Computed properties of NaAg2BiBr4Cl2 (P1)

This crystal was built from NaAg2BiBr6 (R3) by replacing 33.3% of the Br by Cl in an ordered pattern.

Method
We optimised the atoms and lattice with plane-wave r2SCAN in our DFT code. We then ran G0W0@r2SCAN (VASP) on the result. For comparison we relaxed it with PBEsol (our DFT code).

Computing times, on virtual CPUs of a shared AMD EPYC server
Method | k-points | One run
r2SCAN (our DFT code) | 5×5×5 | 3.8 min on 1 CPU
PBEsol (our DFT code) | 5×5×5 | 2.3 min on 1 CPU
r2SCAN+rVV10 (VASP) | 5×5×5 | not given
TM (VASP) | 5×5×5 | not given
HSE06 (our DFT code) | 3×3×3 | 56 s on 2 CPUs
DD-r2SCANH (our DFT code) | 3×3×3 | 93 s on 2 CPUs
G0W0@r2SCAN (VASP) | 2×2×2 | not given
One run is the wall time to compute the 10-atom cell from scratch, at fixed geometry with those k-points, plus any analysis of its bands, orbitals and charges, which differs between methods. One run of DD-r2SCANH (our DFT code) leaves out the run for its permittivity.

The G0W0@r2SCAN gap is rough, as its basis and k-mesh aren't fully converged. Spin-orbit coupling is left out of the properties listed below, though the crystal holds Bi. The formation energy's elemental references include the Br2 molecule.

Structure
{"space_group": "P1 (No. 1)", "abc_angstrom": [7.089, 7.181, 7.676], "angles": [117.77, 90.48, 118.85], "sites": [["Na", "1a", 0.9835, 0.0111, 0.9953], ["Cl", "1a", 0.8894, 0.1036, 0.6946], ["Br", "1a", 0.2266, 0.814, 0.7073], ["Br", "1a", 0.5818, 0.4856, 0.6976], ["Cl", "1a", 0.7105, 0.1212, 0.2176], ["Br", "1a", 0.4228, 0.5008, 0.1953], ["Br", "1a", 0.0865, 0.7864, 0.1931], ["Ag", "1a", 0.8155, 0.6016, 0.4128], ["Ag", "1a", 0.2678, 0.563, 0.8759], ["Bi", "1a", 0.5025, 0.9864, 0.4707]]}

Properties
Property | r2SCAN | G0W0@r2SCAN | PBEsol
Band gap (eV) | 2.71 | 3.98 | 2.03
Formation energy (eV/atom) | −1.031 | n/a | −0.878
Volume per atom (Å³) | 28.88 | n/a | 27.91
Mean static permittivity | 11.6 | n/a | 12.3

In r2SCAN the gap is nearly direct; the valence edge is mainly Br p and Ag d; the conduction edge is mainly Bi p and Ag s.

Stability
At 0 K, r2SCAN finds no imaginary vibration at the zone centre.